Computed properties of Zr3SiB (Cmcm)

This crystal was built from Zr3SiC (Cmcm) by replacing C by B.

Method
VASP relaxed the cell in r2SCAN, with PBE PAW potentials (B, Si, Zr_sv), a 520 eV cutoff, Gaussian smearing of 0.1 eV. A copy was also relaxed with PBEsol (VASP) and the machine-learned potential PET-OMat-S.

Computing times, on virtual CPUs of a shared Intel Xeon server
Method | k-points | One run
r2SCAN (VASP) | 9×9×4 | not given
r2SCAN (GPAW) | 9×9×4 | 6 min on 8 CPUs
PBEsol (VASP) | 9×9×4 | not given
r2SCAN-L (VASP) | 9×9×4 | not given
PET-OMat-S | n/a | under 1 s on 1 CPU
One run is the wall time to compute the 10-atom cell from scratch, at fixed geometry with those k-points, plus any analysis of its bands, orbitals and charges, which differs between methods.

The density of states is a broadened average over interpolated bands, and can be 20% or more from the value at the Fermi level itself.

Structure
The crystal is orthorhombic (Cmcm). Its primitive cell in extended XYZ format, in Å:
10
Lattice="1.8191 -5.467 0 1.8191 5.467 0 0 0 9.0754" pbc="T T T"
B 0 0 0
B 0 0 4.538
Si 1.819 2.805 2.269
Si 1.819 -2.805 6.807
Zr 1.819 -4.803 2.269
Zr 1.819 4.803 6.807
Zr 1.819 -1.508 0.464
Zr 1.819 1.508 8.612
Zr 1.819 1.508 5.001
Zr 1.819 -1.508 4.074

Properties
Formation energy (eV/atom): r2SCAN gives −0.691, PBEsol gives −0.670, PET-OMat-S gives −0.653
Volume per atom (Å³): r2SCAN gives 18.05, PBEsol gives 17.47, PET-OMat-S gives 17.98
Bulk modulus (GPa): PET-OMat-S gives 128
Density of states within 0.4 eV of E_F (states/eV per atom): r2SCAN gives 0.72, PBEsol gives 0.77

It has no band gap in r2SCAN, and the states at the Fermi level are mainly Zr d.

Stability
At 0 K, PET-OMat-S finds no imaginary vibration in a supercell of 40 atoms.